Relaxed structures: CdSiBi2

Films of CdSiBi2 with (110) faces were cut to different thicknesses. Each has the bulk's composition, and bare surfaces. Indices refer to the conventional cell of the ordered crystal (I-42d). The in-plane lattice was held at the bulk's, and all atoms relaxed.

CdSiBi2 (I-42d), relaxed in r2SCAN:
{"group": "I-42d", "cell": {"a": 6.576, "c": 12.447}, "sites": [["Bi", "8d", 0.2243, 0.25, 0.625], ["Cd", "4a", 0, 0, 0], ["Si", "4b", 0, 0, 0.5]]}

CdSiBi2 (I-42d), relaxed in r2SCAN+D4:
{"group": "I-42d", "cell": {"a": 6.55, "c": 12.386}, "sites": [["Bi", "8d", 0.2246, 0.25, 0.625], ["Cd", "4a", 0, 0, 0], ["Si", "4b", 0, 0, 0.5]]}

The (110) surface of CdSiBi2 (I-42d), 4.6 Å film, relaxed in r2SCAN:
8
Lattice="7.7684 0.0125 0 -2.2136 7.4464 0 0 0 15.5284" pbc="T T F"
Bi 2.407 1.016 5.909
Bi 5.335 4.919 6.728
Si 0.368 0.045 7.232
Cd 2.718 3.351 7.55
Cd 1.611 7.074 7.979
Si -0.739 3.768 8.296
Bi 6.441 1.196 8.8
Bi 1.3 4.739 9.619

The (110) surface of CdSiBi2 (I-42d), 4.6 Å film, relaxed in PBEsol:
8
Lattice="7.7273 0.0001 0 -2.2137 7.4034 0 0 0 15.5284" pbc="T T F"
Bi 2.398 1.018 5.924
Bi 5.277 4.872 6.729
Si 0.376 0.03 7.255
Cd 2.704 3.334 7.56
Cd 1.597 7.036 7.968
Si -0.73 3.732 8.273
Bi 6.384 1.17 8.8
Bi 1.291 4.72 9.604

The (110) surface of CdSiBi2 (I-42d), 6.9 Å film, relaxed in r2SCAN:
12
Lattice="7.7684 0.0125 0 -2.2136 7.4464 0 0 0 17.8359" pbc="T T F"
Bi 2.535 0.839 6.123
Bi 5.712 4.814 6.567
Cd 3.115 3.534 7.129
Si -1.922 7.44 7.138
Bi 6.279 1.091 8.729
Cd 3.217 0.503 8.918
Si 6.58 3.797 8.918
Bi 1.317 4.848 9.107
Si 2.867 3.452 10.698
Cd -1.93 7.179 10.707
Bi 5.356 4.337 11.269
Bi 2.7 1.061 11.713

The (110) surface of CdSiBi2 (I-42d), 6.9 Å film, relaxed in PBEsol:
12
Lattice="7.7273 0.0001 0 -2.2137 7.4034 0 0 0 17.8359" pbc="T T F"
Bi 2.512 0.788 6.14
Bi 5.661 4.771 6.58
Cd 3.134 3.431 7.229
Si -1.935 7.38 7.231
Bi 6.199 1.07 8.793
Cd 3.122 0.553 8.918
Si 6.524 3.774 8.918
Bi 1.294 4.86 9.043
Si 2.859 3.441 10.605
Cd -1.846 7.12 10.606
Bi 5.321 4.314 11.256
Bi 2.722 1.07 11.696

The (110) surface of CdSiBi2 (I-42d), 9.2 Å film, relaxed in r2SCAN:
16
Lattice="7.7684 0.0125 0 -2.2136 7.4464 0 0 0 20.1435" pbc="T T F"
Bi 2.474 0.783 6.016
Bi 5.703 4.824 6.555
Cd 3.15 3.408 7.066
Si -1.875 7.42 7.233
Cd 3.439 0.093 8.705
Bi 6.321 1.114 8.845
Si 6.591 3.83 8.896
Bi 1.407 4.646 9.029
Bi 5.291 4.652 11.114
Si 2.707 3.824 11.247
Bi 2.437 1.108 11.298
Cd 7.324 0.099 11.438
Si 2.009 7.427 12.911
Cd -0.734 3.401 13.078
Bi 1.819 4.818 13.588
Bi 6.358 0.789 14.127

The (110) surface of CdSiBi2 (I-42d), 9.2 Å film, relaxed in PBEsol:
16
Lattice="7.7273 0.0001 0 -2.2137 7.4034 0 0 0 20.1435" pbc="T T F"
Bi 2.44 0.761 6.027
Bi 5.662 4.792 6.586
Cd 3.158 3.339 7.11
Si -1.885 7.375 7.299
Cd 3.416 0.097 8.685
Bi 6.263 1.105 8.901
Si 6.558 3.813 8.917
Bi 1.412 4.629 9.011
Bi 5.275 4.63 11.133
Bi 2.4 1.105 11.242
Si 2.695 3.813 11.226
Cd 7.28 0.097 11.458
Si 1.979 7.375 12.845
Cd -0.706 3.339 13.033
Bi 1.799 4.792 13.557
Bi 6.303 0.761 14.116

The (110) surface of CdSiBi2 (I-42d), 11.5 Å film, relaxed in r2SCAN:
20
Lattice="7.7684 0.0125 0 -2.2136 7.4464 0 0 0 22.451" pbc="T T F"
Bi 2.49 0.707 5.958
Bi 5.681 4.755 6.659
Cd 3.108 3.319 7.055
Si -1.859 7.385 7.206
Cd 3.456 0.056 8.646
Bi 6.323 1.043 8.812
Si 6.569 3.753 8.995
Bi 1.365 4.598 8.996
Cd 7.693 0.068 11.226
Bi 2.628 1.113 11.247
Si 2.65 3.824 11.226
Bi 5.241 4.622 11.204
Si 3.841 0.09 13.456
Bi 1.541 4.834 13.455
Bi 6.367 1.102 13.639
Cd 6.491 4.132 13.805
Si -2.054 7.124 15.245
Cd 3.265 3.53 15.396
Bi 2.627 0.653 15.792
Bi 5.591 4.87 16.494

The (110) surface of CdSiBi2 (I-42d), 11.5 Å film, relaxed in PBEsol:
20
Lattice="7.7273 0.0001 0 -2.2137 7.4034 0 0 0 22.451" pbc="T T F"
Bi 2.449 0.683 5.972
Bi 5.637 4.71 6.725
Cd 3.108 3.244 7.113
Si -1.868 7.336 7.29
Cd 3.395 0.033 8.631
Bi 6.241 1.006 8.868
Si 6.523 3.703 9.042
Bi 1.352 4.558 8.992
Cd 7.666 0.046 11.226
Bi 2.614 1.101 11.213
Si 2.623 3.801 11.226
Bi 5.208 4.584 11.238
Si 3.835 0.093 13.409
Bi 1.534 4.802 13.459
Bi 6.338 1.136 13.583
Cd 6.455 4.141 13.82
Si -2.05 7.092 15.161
Cd 3.296 3.497 15.338
Bi 2.616 0.653 15.726
Bi 5.561 4.861 16.479

The (110) surface of CdSiBi2 (I-42d), 11.5 Å film, relaxed in r2SCAN+D4:
20
Lattice="7.7333 0.0161 0 -2.2001 7.4138 0 0 0 22.451" pbc="T T F"
Bi 2.484 0.711 5.955
Bi 5.666 4.732 6.665
Cd 3.095 3.313 7.066
Si -1.842 7.353 7.215
Cd 3.435 0.064 8.644
Bi 6.292 1.035 8.823
Si 6.538 3.736 9.003
Bi 1.359 4.584 9.003
Cd 7.662 0.069 11.226
Bi 2.619 1.11 11.242
Si 2.637 3.811 11.226
Bi 5.22 4.602 11.209
Si 3.827 0.096 13.448
Bi 1.531 4.815 13.448
Bi 6.345 1.105 13.628
Cd 6.456 4.12 13.807
Si -2.04 7.088 15.236
Cd 3.246 3.515 15.385
Bi 2.623 0.646 15.786
Bi 5.563 4.846 16.496
